Relaxed structures: LiYbW2O8

In LiYbW2O8, one O atom in 32 (site 1 of 4) was replaced by N or Br. All runs used one cell of 48 atoms, in which the atoms and the lattice relaxed.

LiYbW2O8 (P2/c), relaxed in PBEsol:
{"group": "P2/c", "cell": {"a": 4.951, "b": 5.877, "c": 10.863, "beta": 114.93}, "sites": [["Li", "2e", 0, 0.2315, 0.75], ["O", "4g", 0.1568, 0.3936, 0.0973], ["O", "4g", 0.2286, 0.13, 0.634], ["O", "4g", 0.2797, 0.1344, 0.3872], ["O", "4g", 0.3418, 0.4077, 0.8893], ["W", "4g", 0.2657, 0.3221, 0.5147], ["Yb", "2f", 0.5, 0.1775, 0.25]]}

LiYbW2O8 (P2/c), relaxed in r2SCAN:
{"group": "P2/c", "cell": {"a": 4.959, "b": 5.881, "c": 10.858, "beta": 114.58}, "sites": [["Li", "2e", 0, 0.2347, 0.75], ["O", "4g", 0.1541, 0.3936, 0.0969], ["O", "4g", 0.2256, 0.1282, 0.6337], ["O", "4g", 0.2834, 0.1354, 0.3887], ["O", "4g", 0.3466, 0.4082, 0.8881], ["W", "4g", 0.2655, 0.3206, 0.5161], ["Yb", "2f", 0.5, 0.1821, 0.25]]}

N substituting for O (site 1 of 4) in LiYbW2O8 (P2/c), 1 in 32, relaxed in PBEsol:
48
Lattice="-4.9528 5.8546 0.023 -4.9824 -5.8799 0.01 0.3814 0.0118 9.8357" pbc="T T T"
W -3.699 3.995 0.132
W -3.658 -1.841 0.165
N -4.626 -3.526 0.897
O -4.61 2.305 0.967
O -7.181 -2.404 1.096
O -2.143 -2.291 1.081
O -1.93 0.775 1.134
O -6.891 0.832 1.156
O -4.453 -0.751 1.343
O -4.434 5.099 1.329
Li -6.123 -1.37 2.484
Li -1.125 -1.298 2.509
Yb -8.641 1.007 2.502
Yb -3.652 1.041 2.5
O -7.81 -0.769 3.625
O -2.827 -0.785 3.615
O -5.411 -5.134 3.817
O -5.042 -2.455 3.805
O -5.36 0.739 3.841
O -5.037 3.438 3.846
O -7.575 2.264 3.985
O -2.615 2.308 3.962
W -3.546 -1.934 4.772
W -3.538 3.96 4.793
W -6.022 -4.005 5.077
W -5.996 1.852 5.095
O -6.919 -2.322 5.879
O -1.964 -2.337 5.878
O -4.505 -3.528 6.008
O -4.216 -0.849 6.033
O -4.48 2.355 6.019
O -4.202 5.044 6.055
O -1.789 0.764 6.246
O -6.727 0.727 6.277
Yb -5.916 -1.07 7.416
Yb -0.99 -1.039 7.37
Li -8.392 1.323 7.45
Li -3.43 1.333 7.415
O -5.145 -5.128 8.538
O -5.118 0.76 8.557
O -2.73 -0.724 8.678
O -2.374 2.461 8.718
O -7.648 -0.736 8.757
O -7.322 2.441 8.796
O -4.895 -2.328 8.9
O -4.889 3.569 8.883
W -5.889 -4 9.716
W -5.806 1.904 9.735

Br substituting for O (site 1 of 4) in LiYbW2O8 (P2/c), 1 in 32, relaxed in PBEsol:
48
Lattice="-4.9704 6.0466 -0.1699 -4.969 -6.0451 0.1213 0.4605 -0.2434 9.9695" pbc="T T T"
W -3.666 -1.748 0.045
W -3.81 4.216 -0.014
O -4.673 2.521 0.812
O -2.239 1.015 0.865
O -7.221 -2.369 0.953
O -2.156 -2.171 1
O -6.874 1.064 0.999
O -4.477 -0.714 1.266
O -4.424 5.286 1.262
Br -4.642 -3.744 1.554
Li -6.063 4.445 2.421
Yb -3.855 1.14 2.457
Li -5.95 -1.792 2.577
Yb -8.033 0.551 2.78
O -7.577 -1.347 3.65
O -2.845 -0.908 3.705
O -5.691 0.636 3.726
O -4.874 3.144 3.683
O -2.44 2.032 3.968
O -7.583 2.336 3.963
O -4.986 -5.359 4.091
O -5.038 -2.542 4.128
W -3.421 3.683 4.765
W -3.478 -2.03 4.924
W -6.045 1.808 5.096
W -5.833 -4.288 5.236
O -4.429 2.151 5.92
O -4.143 4.887 5.862
O -1.839 -2.516 6.007
O -6.891 -2.652 6.062
O -4.082 -0.911 6.214
O -4.423 -3.652 6.25
O -1.603 0.602 6.264
O -6.75 0.674 6.269
Li -3.45 0.984 7.236
Yb -5.873 -1.26 7.496
Yb -0.831 -1.158 7.466
Li -3.426 -4.626 7.635
O -5.13 0.697 8.525
O -2.45 2.319 8.575
O -5.085 -5.347 8.704
O -2.665 -0.89 8.729
O -7.633 -0.979 8.832
O -7.347 2.389 8.794
O -4.885 3.553 8.833
O -4.852 -2.602 9.106
W -6.032 -4.214 9.722
W -5.78 1.88 9.688
